SnGe2SiSe8 (P2)

The starting structure is that of GeSe2 (I-42d), with 1/4 of the Ge replaced by Sn and 1/4 of the Ge replaced by Si in one ordered arrangement.

How was it computed?
Our DFT code relaxed the cell in HSE06, with our DFT code's soft PAW datasets, plane waves to 420 eV, Gaussian smearing of 0.02 eV, and energies, forces and stresses corrected to twice the k-points along each axis by r2SCAN's change. A copy was also relaxed with r2SCAN (our DFT code) and the machine-learned potential PET-OMat-S.

Computing times, on virtual CPUs of a shared AMD EPYC server
Method | k-points | One run
HSE06 (our DFT code) | 3×2×3 | 85 s on 2 CPUs
r2SCAN (our DFT code) | 4×3×4 | 1.7 min on 1 CPU
LAK (VASP) | 4×3×4 | not given
MS1 (VASP) | 4×3×4 | not given
revPBE0 (our DFT code) | 3×2×3 | 2.2 min on 2 CPUs
PET-OMat-S | n/a | under 1 s on 1 CPU
One run is the wall time to compute the 12-atom cell from scratch, at fixed geometry with those k-points, plus any analysis of its bands, orbitals and charges, which differs between methods. Semilocal runs correct the energies, forces and stresses of HSE06 (our DFT code) and revPBE0 (our DFT code) for a coarse k-mesh, and a single run's time leaves them out.

The HSE06 k-mesh is coarse, which can put its gap about 0.05 eV off.

Where are the atoms?
{"space_group": "P2 (No. 3)", "abc_angstrom": [6.03, 9.657, 6.046], "angles": [90, 90.08, 90], "sites": [["Si", "1c", 0.5, 0.7588, 0], ["Ge", "1a", 0, 0.9959, 0], ["Ge", "1b", 0, 0.2408, 0.5], ["Se", "2e", 0.7351, 0.6408, 0.2256], ["Se", "2e", 0.2331, 0.3668, 0.2601], ["Se", "2e", 0.2611, 0.8758, 0.2259], ["Se", "2e", 0.2311, 0.1165, 0.7477], ["Sn", "1d", 0.5, 0.5046, 0.5]]}

What does the calculation predict?
Property | Method and value
Band gap (eV) | HSE06 gives 2.66, r2SCAN gives 2.00
Formation energy (eV/atom) | HSE06 gives −0.377, r2SCAN gives −0.382, PET-OMat-S gives −0.315
Volume per atom (Å³) | HSE06 gives 29.34, r2SCAN gives 28.87, PET-OMat-S gives 30.63
Bulk modulus (GPa) | HSE06 gives 17, r2SCAN gives 19, PET-OMat-S gives 14

In HSE06 the gap is direct. revPBE0 typically makes a semiconductor's gap 0.6 eV too wide. The hybrid revPBE0 in our DFT code disagrees on the band gap, giving 3.47 eV.

What is known of its stability?
At 0 K, PBEsol in our DFT code finds no imaginary vibration at the zone centre.